Triclinic Cu2ZnGeTeSe3 from first principles

Cu2ZnGeTeSe3 was derived from Cu2ZnGeTe4 (I-4) by replacing 75% of the Te by Se in an ordered pattern.

How was it computed?
Structure relaxed by r2SCAN in a DFT program. Relaxed separately: the hybrid HSE06 and PBEsol.

Computing times, on virtual CPUs of a shared AMD EPYC server
Method | k-points | One run
r2SCAN | 8×8×8 | 3 min on 4 CPUs
PBEsol | 8×8×8 | 3.8 min on 2 CPUs
HSE06 | 8×8×8 | 2.9 min on 16 CPUs
One run is the wall time to compute the 8-atom cell from scratch, at fixed geometry with those k-points, plus any analysis of its bands, orbitals and charges, which differs between methods.

Spin-orbit coupling is left out of the properties listed below, though the crystal holds Te.

Where are the atoms?
The crystal is triclinic (P1). Its primitive cell in extended XYZ format, in Å:
8
Lattice="-2.8735 2.8817 5.6813 2.8456 -2.8422 5.6474 2.8606 2.8293 -5.6614" pbc="T T T"
Cu 2.748 2.794 5.738
Cu 2.792 0.06 2.751
Zn 0.062 0.096 5.714
Ge 0.046 2.814 2.811
Se 1.386 4.297 1.42
Se 1.463 1.448 4.219
Se 1.449 -1.418 7.071
Te 1.371 1.405 -1.392

Zn has 3 Se at 2.45 to 2.47 and 1 Te at 2.61 Å; Cu has 3 Se at 2.40 to 2.44 and 1 Te at 2.54 to 2.56 Å; Ge has 3 Se at 2.42 to 2.44 and 1 Te at 2.60 Å.

What is known of its stability?
At 0 K, r2SCAN finds no imaginary vibration at the zone centre. Its r2SCAN energy of mixing from Cu2ZnGeTe4 and Cu2ZnGeSe4 in the I-4 structure is +13 meV/atom.

What does the calculation predict?
Property | r2SCAN | HSE06 | PBEsol
Band gap (eV) | 0.27 | 1.07 | 0.00
Formation energy (eV/atom) | −0.374 | −0.438 | −0.279
Volume per atom (Å³) | 23.07 | 23.43 | 22.61
Harmonic-mean electron mass (m_e) | n/a | 0.110 | n/a
Harmonic-mean hole mass (m_e) | n/a | 0.27 | n/a

The r2SCAN gap is so narrow that the bands may be crossed or inverted. r2SCAN+D3(BJ) in a DFT program has no result, as its electronic state failed the program's own checks.